Relaxed structures: LiNbO2

In LiNbO2, one Nb atom in 8 was replaced by V or W. All runs used one cell of 32 atoms, in which the atoms and the lattice relaxed.

LiNbO2 (P63/mmc), relaxed in HISS:
{"group": "P6_3/mmc", "cell": {"a": 2.884, "c": 10.389}, "sites": [["Li", "2a", 0, 0, 0], ["Nb", "2d", "1/3", "2/3", 0.75], ["O", "4f", "1/3", "2/3", 0.1245]]}

V substituting for Nb in LiNbO2 (P63/mmc), 1 in 8, relaxed in r2SCAN:
{"group": "P-6m2", "cell": {"a": 5.767, "c": 10.395}, "sites": [["Li", "2h", "1/3", "2/3", 0.2509], ["Li", "6n", 0.329, 0.1645, 0.2476], ["Nb", "1f", "2/3", "1/3", 0.5], ["Nb", "3j", 0.0021, 0.501, 0], ["Nb", "3k", 0.1667, 0.3334, 0.5], ["O", "2g", 0, 0, 0.3723], ["O", "2i", "2/3", "1/3", 0.127], ["O", "6n", 0.0004, 0.5002, 0.3721], ["O", "6n", 0.1638, 0.3276, 0.1236], ["V", "1a", 0, 0, 0]]}

V substituting for Nb in LiNbO2 (P63/mmc), 1 in 8, relaxed in PBEsol:
{"group": "P-6m2", "cell": {"a": 5.745, "c": 10.357}, "sites": [["Li", "2h", "1/3", "2/3", 0.2508], ["Li", "6n", 0.3291, 0.1646, 0.2477], ["Nb", "1f", "2/3", "1/3", 0.5], ["Nb", "3j", 0.0015, 0.5008, 0], ["Nb", "3k", 0.1667, 0.3334, 0.5], ["O", "2g", 0, 0, 0.3725], ["O", "2i", "2/3", "1/3", 0.1269], ["O", "6n", 0.0004, 0.5002, 0.3723], ["O", "6n", 0.1632, 0.3264, 0.1233], ["V", "1a", 0, 0, 0]]}

V substituting for Nb in LiNbO2 (P63/mmc), 1 in 8, relaxed in HISS:
{"group": "P-6m2", "cell": {"a": 5.731, "c": 10.35}, "sites": [["Li", "2h", "1/3", "2/3", 0.2509], ["Li", "6n", 0.3289, 0.1645, 0.2476], ["Nb", "1f", "2/3", "1/3", 0.5], ["Nb", "3j", 0.0035, 0.5017, 0], ["Nb", "3k", 0.1667, 0.3334, 0.5], ["O", "2g", 0, 0, 0.3735], ["O", "2i", "2/3", "1/3", 0.1253], ["O", "6n", 0.0003, 0.5002, 0.3735], ["O", "6n", 0.1654, 0.3309, 0.1223], ["V", "1a", 0, 0, 0]]}

W substituting for Nb in LiNbO2 (P63/mmc), 1 in 8, relaxed in r2SCAN:
{"group": "P-6m2", "cell": {"a": 5.773, "c": 10.501}, "sites": [["Li", "2h", "1/3", "2/3", 0.2531], ["Li", "6n", 0.3342, 0.1671, 0.2512], ["Nb", "1f", "2/3", "1/3", 0.5], ["Nb", "3j", 0.5003, 0.0006, 0], ["Nb", "3k", 0.1666, 0.3332, 0.5], ["O", "2g", 0, 0, 0.3734], ["O", "2i", "2/3", "1/3", 0.1294], ["O", "6n", 0.0003, 0.5002, 0.3731], ["O", "6n", 0.1632, 0.3264, 0.128], ["W", "1a", 0, 0, 0]]}

W substituting for Nb in LiNbO2 (P63/mmc), 1 in 8, relaxed in PBEsol:
{"group": "P-6m2", "cell": {"a": 5.75, "c": 10.467}, "sites": [["Li", "2h", "1/3", "2/3", 0.2534], ["Li", "6n", 0.3344, 0.1672, 0.2518], ["Nb", "1f", "2/3", "1/3", 0.5], ["Nb", "3j", 0.5004, 0.0008, 0], ["Nb", "3k", 0.1666, 0.3332, 0.5], ["O", "2g", 0, 0, 0.3735], ["O", "2i", "2/3", "1/3", 0.1291], ["O", "6n", 0.0003, 0.5002, 0.3732], ["O", "6n", 0.1632, 0.3265, 0.1277], ["W", "1a", 0, 0, 0]]}
